Relaxed structures: TaNO

In TaNO, one Ta atom in 8 was replaced by Ge, Ru or Re. All runs used one cell of 24 atoms, in which the atoms and the lattice relaxed.

Ge substituting for Ta in TaNO (P21/c), 1 in 8, spin-polarized, relaxed in r2SCAN (VASP):
24
Lattice="4.1502 -0.0367 5.1635 -5.014 5.04 -0.0412 -4.9419 -4.9689 -0.0266" pbc="T T T"
N -4.717 -1.141 0.085
N -4.778 4.014 0.147
O -2.951 1.664 0.75
O -3.016 -3.452 0.752
Ta -6.155 -2.235 1.091
Ta -6.24 2.779 1.08
Ta -4.179 0.277 1.416
Ge 0.931 0.067 1.651
O -7.443 -0.875 1.804
O -2.482 -0.885 1.798
N -0.552 1.212 2.319
N -5.668 1.292 2.386
N -5.136 -1.266 2.67
N -0.136 -1.329 2.703
O -3.309 0.918 3.278
O 1.638 0.828 3.364
Ta -6.619 -0.206 3.645
Ta -1.589 -0.202 3.645
Ta 0.428 -2.778 4.036
Ta 0.414 2.284 3.986
O -2.865 -1.583 4.352
O -2.915 3.371 4.387
N -1.237 -3.653 4.853
N -1.092 1.31 4.95

Ge substituting for Ta in TaNO (P21/c), 1 in 8, spin-polarized, relaxed in PBEsol (VASP):
24
Lattice="4.1298 -0.0426 5.1402 -4.9897 5.027 -0.0467 -4.9229 -4.9609 -0.0164" pbc="T T T"
N -4.68 -1.14 0.074
N -4.738 3.983 0.132
O -2.997 -3.428 0.765
O -2.943 1.672 0.753
Ta -6.117 -2.233 1.083
Ta -6.22 2.765 1.069
Ta -4.169 0.279 1.415
Ge 0.922 0.066 1.636
O -7.395 -0.868 1.792
O -2.472 -0.869 1.784
N -0.563 1.205 2.318
N -5.666 1.285 2.385
N -5.093 -1.268 2.653
N -0.134 -1.339 2.678
O -3.303 0.902 3.272
O 1.625 0.819 3.364
Ta -6.588 -0.214 3.634
Ta -1.58 -0.212 3.625
Ta 0.405 -2.781 4.031
Ta 0.402 2.277 3.976
O -2.85 -1.594 4.335
O -2.902 3.352 4.356
N -1.233 -3.671 4.857
N -1.104 1.294 4.938

Ru substituting for Ta in TaNO (P21/c), 1 in 8, spin-polarized, relaxed in r2SCAN (VASP):
24
Lattice="4.1141 0.0072 5.0882 -4.9964 5.0235 0.023 -4.9878 -5.0147 0.0016" pbc="T T T"
N -4.738 -1.216 0.11
N -4.74 3.826 0.123
O -2.954 -3.352 0.748
O -2.942 1.615 0.778
Ta -6.211 -2.288 1.11
Ta -6.232 2.781 1.123
Ta -4.225 0.243 1.46
Ru 0.798 0.198 1.482
O -7.478 -0.903 1.779
O -2.51 -0.857 1.782
N -0.697 1.253 2.449
N -5.707 1.318 2.486
N -0.171 -1.247 2.63
N -5.175 -1.285 2.664
O -3.382 0.891 3.332
O 1.605 0.878 3.312
Ta -6.648 -0.212 3.644
Ta -1.657 -0.203 3.647
Ta 0.373 -2.73 4.016
Ta 0.367 2.288 4.002
O -2.906 -1.659 4.312
O -2.94 3.414 4.332
N -1.122 -3.829 5.038
N -1.15 1.269 4.994

Ru substituting for Ta in TaNO (P21/c), 1 in 8, spin-polarized, relaxed in PBEsol (VASP):
24
Lattice="4.0827 0.0088 5.059 -4.9703 5.0009 0.0342 -4.9679 -4.9983 0.0147" pbc="T T T"
N -4.701 -1.218 0.117
N -4.697 3.811 0.131
O -2.94 -3.34 0.755
O -2.932 1.611 0.786
Ta -6.182 -2.281 1.118
Ta -6.2 2.769 1.129
Ta -4.217 0.243 1.469
Ru 0.782 0.199 1.484
O -7.451 -0.887 1.781
O -2.502 -0.85 1.781
N -0.708 1.238 2.439
N -5.702 1.311 2.497
N -0.157 -1.239 2.612
N -5.149 -1.284 2.659
O -3.374 0.88 3.329
O 1.591 0.878 3.291
Ta -6.62 -0.216 3.646
Ta -1.657 -0.214 3.639
Ta 0.354 -2.724 4.004
Ta 0.344 2.274 3.989
O -2.904 -1.663 4.302
O -2.934 3.399 4.318
N -1.138 -3.82 5.035
N -1.172 1.261 4.982

Re substituting for Ta in TaNO (P21/c), 1 in 8, spin-polarized, relaxed in r2SCAN (VASP):
24
Lattice="4.1069 0.0073 5.0941 -4.9864 5.0263 0.0219 -4.9886 -5.0285 0.0093" pbc="T T T"
N -4.732 -1.231 0.117
N -4.72 3.809 0.127
O -2.939 -3.371 0.76
O -2.939 1.623 0.785
Ta -6.211 -2.295 1.117
Ta -6.22 2.758 1.127
Ta -4.215 0.231 1.466
Re 0.774 0.214 1.482
O -7.479 -0.881 1.779
O -2.499 -0.866 1.785
N -5.695 1.302 2.485
N -0.706 1.264 2.452
N -0.164 -1.26 2.643
N -5.176 -1.291 2.67
O -3.38 0.88 3.343
O 1.606 0.883 3.304
Ta -6.64 -0.221 3.667
Ta -1.664 -0.217 3.663
Ta 0.358 -2.737 4.016
Ta 0.347 2.296 4.012
O -2.919 -1.66 4.326
O -2.928 3.407 4.334
N -1.132 -3.825 5.038
N -1.147 1.247 5.005

Re substituting for Ta in TaNO (P21/c), 1 in 8, spin-polarized, relaxed in PBEsol (VASP):
24
Lattice="4.0736 0.0051 5.0653 -4.964 5.0064 0.0343 -4.9656 -5.008 0.0255" pbc="T T T"
N -4.695 -1.229 0.127
N -4.673 3.797 0.135
O -2.929 -3.357 0.771
O -2.928 1.614 0.791
Ta -6.18 -2.285 1.129
Ta -6.186 2.759 1.138
Ta -4.21 0.235 1.477
Re 0.762 0.221 1.473
O -7.453 -0.869 1.791
O -2.494 -0.861 1.791
N -0.722 1.249 2.448
N -5.694 1.299 2.497
N -0.145 -1.249 2.629
N -5.147 -1.287 2.669
O -3.376 0.873 3.344
O 1.585 0.873 3.282
Ta -6.613 -0.225 3.669
Ta -1.664 -0.226 3.656
Ta 0.339 -2.727 4.003
Ta 0.324 2.279 4.001
O -2.917 -1.663 4.321
O -2.926 3.394 4.329
N -1.154 -3.811 5.032
N -1.175 1.241 4.998
